Relaxed structures: Si2CGe

The amount of P in Si2CGe was varied, by putting it in place of one Ge atom in cells of 36 and 16 atoms. In each cell the atoms and the lattice relaxed.

P substituting for Ge in Si2CGe (P3m1), 11.1% P, relaxed in PBEsol (GPAW):
{"group": "R3m", "cell": {"a": 10.252, "c": 17.767}, "sites": [["C", "9b", 0.2204, 0.1102, 0.4275], ["C", "9b", 0.2214, 0.1107, 0.0999], ["C", "9b", 0.2214, 0.1107, 0.7641], ["Ge", "3a", 0, 0, 0.6015], ["Ge", "3a", 0, 0, 0.9369], ["Ge", "18c", 0.003, 0.3358, 0.2685], ["P", "3a", 0, 0, 0.264], ["Si", "3a", 0, 0, 0.0708], ["Si", "3a", 0, 0, 0.3981], ["Si", "3a", 0, 0, 0.7355], ["Si", "9b", 0.22, 0.11, 0.5353], ["Si", "9b", 0.2207, 0.1103, 0.2075], ["Si", "9b", 0.221, 0.1105, 0.8715], ["Si", "18c", 0.0003, 0.3324, 0.7358]]}

P substituting for Ge in Si2CGe (P3m1), 25% P, relaxed in PBEsol (GPAW):
{"group": "P3m1", "cell": {"a": 6.834, "c": 5.875}, "sites": [["C", "1c", "2/3", "1/3", 0.6237], ["C", "3d", 0.1648, 0.3297, 0.6244], ["Ge", "3d", 0.5011, 0.0022, 0.1397], ["P", "1a", 0, 0, 0.1262], ["Si", "1a", 0, 0, 0.5346], ["Si", "1c", "2/3", "1/3", 0.9465], ["Si", "3d", 0.1651, 0.3302, 0.9502], ["Si", "3d", 0.5011, 0.0021, 0.542]]}
